Relaxed structures: Nb6Mo5Cu

Films of Nb6Mo5Cu with (001) faces were cut to different thicknesses. Each has the bulk's composition, and bare surfaces. Indices refer to the conventional cell of the ordered crystal (Immm). On the cubic axes of the simpler crystal in which Cu and Mo aren't told apart, (001) is of the type {110}. The in-plane lattice was held at the bulk's, and all atoms relaxed.

Nb6Mo5Cu (Immm), relaxed in PBEsol:
{"group": "Immm", "cell": {"a": 4.486, "b": 6.377, "c": 13.493}, "sites": [["Cu", "2c", 0, 0, 0.5], ["Mo", "2b", 0, 0.5, 0.5], ["Mo", "4i", 0, 0, 0.1673], ["Mo", "4j", 0, 0.5, 0.1623], ["Nb", "4g", 0, 0.245, 0], ["Nb", "8l", 0, 0.2513, 0.3328]]}

The (001) surface of Nb6Mo5Cu (Immm), 6.7 Å film, relaxed in r2SCAN:
12
Lattice="6.4249 0 0 0 4.5169 0 0 0 17.5142" pbc="T T F"
Nb 1.635 0 6.543
Nb 4.79 0 6.543
Mo 3.212 2.258 6.531
Mo 0 2.258 6.589
Cu 0 0 8.757
Mo 3.212 0 8.757
Nb 1.586 2.258 8.757
Nb 4.839 2.258 8.757
Mo 0 2.258 10.926
Nb 1.635 0 10.971
Nb 4.79 0 10.971
Mo 3.212 2.258 10.983

The (001) surface of Nb6Mo5Cu (Immm), 6.7 Å film, relaxed in PBEsol:
12
Lattice="6.3772 0 0 0 4.486 0 0 0 17.5142" pbc="T T F"
Nb 1.625 0 6.558
Nb 4.753 0 6.558
Mo 0 2.243 6.614
Mo 3.189 2.243 6.554
Cu 0 0 8.757
Mo 3.189 0 8.757
Nb 1.578 2.243 8.757
Nb 4.8 2.243 8.757
Mo 0 2.243 10.9
Nb 1.625 0 10.956
Nb 4.753 0 10.956
Mo 3.189 2.243 10.96

The (001) surface of Nb6Mo5Cu (Immm), 13.5 Å film, relaxed in r2SCAN:
24
Lattice="6.4249 0 0 0 4.5169 0 0 0 24.26" pbc="T T F"
Nb 1.645 0 6.53
Nb 4.78 0 6.53
Mo 3.212 2.258 6.484
Mo 0 2.258 6.606
Mo 3.212 0 8.709
Nb 1.611 2.258 8.699
Nb 4.814 2.258 8.699
Cu 0 0 8.774
Mo 0 2.258 10.938
Nb 1.609 0 11.01
Nb 4.815 0 11.01
Mo 3.212 2.258 10.997
Mo 0 0 13.263
Mo 3.212 0 13.322
Nb 1.603 2.258 13.25
Nb 4.822 2.258 13.25
Cu 3.212 2.258 15.486
Nb 1.602 0 15.561
Nb 4.823 0 15.561
Mo 0 2.258 15.551
Mo 3.212 0 17.654
Nb 1.567 2.258 17.73
Nb 4.857 2.258 17.73
Mo 0 0 17.776

The (001) surface of Nb6Mo5Cu (Immm), 13.5 Å film, relaxed in PBEsol:
24
Lattice="6.3772 0 0 0 4.486 0 0 0 24.26" pbc="T T F"
Mo 3.189 2.243 6.531
Nb 1.633 0 6.567
Nb 4.744 0 6.567
Mo 0 2.243 6.651
Mo 3.189 0 8.741
Nb 1.598 2.243 8.729
Nb 4.779 2.243 8.729
Cu 0 0 8.797
Mo 0 2.243 10.949
Nb 1.598 0 11.016
Nb 4.779 0 11.016
Mo 3.189 2.243 11.007
Nb 1.59 2.243 13.244
Nb 4.787 2.243 13.244
Mo 0 0 13.253
Mo 3.189 0 13.31
Nb 1.59 0 15.531
Nb 4.787 0 15.531
Mo 0 2.243 15.519
Cu 3.189 2.243 15.463
Mo 3.189 0 17.609
Mo 0 0 17.729
Nb 1.556 2.243 17.693
Nb 4.822 2.243 17.693

The (001) surface of Nb6Mo5Cu (Immm), 20.2 Å film, relaxed in r2SCAN:
36
Lattice="6.4249 0 0 0 4.5169 0 0 0 31.0057" pbc="T T F"
Mo 3.212 2.258 6.448
Nb 1.642 0 6.493
Nb 4.783 0 6.493
Mo 0 2.258 6.573
Cu 0 0 8.739
Mo 3.212 0 8.675
Nb 1.614 2.258 8.672
Nb 4.811 2.258 8.672
Mo 0 2.258 10.902
Nb 1.612 0 10.977
Nb 4.813 0 10.977
Mo 3.212 2.258 10.955
Mo 0 0 13.219
Nb 1.601 2.258 13.226
Nb 4.824 2.258 13.226
Mo 3.212 0 13.296
Nb 1.572 0 15.503
Nb 4.853 0 15.503
Mo 0 2.258 15.503
Cu 3.212 2.258 15.503
Mo 3.212 0 17.71
Mo 0 0 17.787
Nb 1.601 2.258 17.779
Nb 4.824 2.258 17.779
Nb 1.612 0 20.028
Nb 4.813 0 20.028
Mo 0 2.258 20.104
Mo 3.212 2.258 20.051
Cu 0 0 22.267
Mo 3.212 0 22.331
Nb 1.614 2.258 22.333
Nb 4.811 2.258 22.333
Mo 0 2.258 24.433
Nb 1.642 0 24.513
Nb 4.783 0 24.513
Mo 3.212 2.258 24.557

The (001) surface of Nb6Mo5Cu (Immm), 20.2 Å film, relaxed in PBEsol:
36
Lattice="6.3772 0 0 0 4.486 0 0 0 31.0057" pbc="T T F"
Mo 3.189 2.243 6.526
Nb 1.631 0 6.562
Nb 4.747 0 6.562
Mo 0 2.243 6.651
Mo 3.189 0 8.736
Nb 1.603 2.243 8.731
Nb 4.774 2.243 8.731
Cu 0 0 8.794
Mo 0 2.243 10.944
Nb 1.6 0 11.014
Nb 4.777 0 11.014
Mo 3.189 2.243 10.994
Mo 0 0 13.238
Nb 1.589 2.243 13.246
Nb 4.788 2.243 13.246
Mo 3.189 0 13.311
Nb 1.563 0 15.503
Nb 4.814 0 15.503
Mo 0 2.243 15.503
Cu 3.189 2.243 15.503
Mo 3.189 0 17.695
Mo 0 0 17.767
Nb 1.589 2.243 17.76
Nb 4.788 2.243 17.76
Nb 1.6 0 19.992
Nb 4.777 0 19.992
Mo 3.189 2.243 20.012
Mo 0 2.243 20.062
Cu 0 0 22.212
Mo 3.189 0 22.269
Nb 1.603 2.243 22.274
Nb 4.774 2.243 22.274
Nb 1.631 0 24.443
Nb 4.747 0 24.443
Mo 0 2.243 24.355
Mo 3.189 2.243 24.48
